Tetragonal W4MoGe3 from first principles

This crystal was modelled from Nb4MoGe3 (I4/mcm) by replacing Nb by W.

The geometry is from r2SCAN (500 eV cutoff) under symmetry constraints. Values from the hybrid HSE06, PBEsol and the machine-learned potential PET-MAD-S 1.6 follow a separate relaxation.

Computing times, on virtual CPUs of a shared AMD EPYC server
Method | k-points | One run
r2SCAN | 7×7×7 | 2 min on 1 CPU
PBEsol | 7×7×7 | 85 s on 1 CPU
r2SCAN+SOC | 7×7×7 | 93 s on 6 CPUs
HSE06 | 7×7×7 | 52 s on 16 CPUs
PET-MAD-S 1.6 | n/a | under 1 s on 1 CPU
One run is the wall time to compute the 16-atom cell from scratch, at fixed geometry with those k-points, plus any analysis of its bands, orbitals and charges, which differs between methods.

HSE06 tends to make a metal's bands too wide and its moments too large, so a GGA is often nearer to measurement. The density of states is a broadened average over interpolated bands, and can be 20% or more from the value at the Fermi level itself.

Property | r2SCAN | HSE06 | PBEsol | PET-MAD-S 1.6
Formation energy (eV/atom) | 0.165 | 0.152 | 0.072 | 0.160
Volume per atom (Å³) | 15.05 | 14.94 | 14.89 | 15.02
Bulk modulus (GPa) | 253 | n/a | 255 | 219
Density of states within 0.4 eV of E_F (states/eV per atom) | 0.56 | 0.45 | 0.60 | n/a
Shear modulus (GPa) | 103 | n/a | 104 | 100
Debye temperature from elasticity (K) | 361 | n/a | 362 | 355
Highest phonon at Γ (cm⁻¹) | n/a | n/a | 332 | 336

It has no band gap in r2SCAN, and the states at the Fermi level are mainly W d. It has none in HSE06 either.

At 0 K, PBEsol finds no imaginary vibration at the zone centre. In r2SCAN it is unstable against its elements.

data_W4MoGe3
_symmetry_space_group_name_H-M 'I4/mcm'
_symmetry_Int_Tables_number 140
_cell_length_a 9.848
_cell_length_b 9.848
_cell_length_c 4.966
_cell_angle_alpha 90
_cell_angle_beta 90
_cell_angle_gamma 90
loop_
_atom_site_label
_atom_site_fract_x
_atom_site_fract_y
_atom_site_fract_z
Ge1 0 0 0.25
Ge2 0.3318 0.1682 0
W1 0.0764 0.2295 0
Mo1 0 0.5 0.25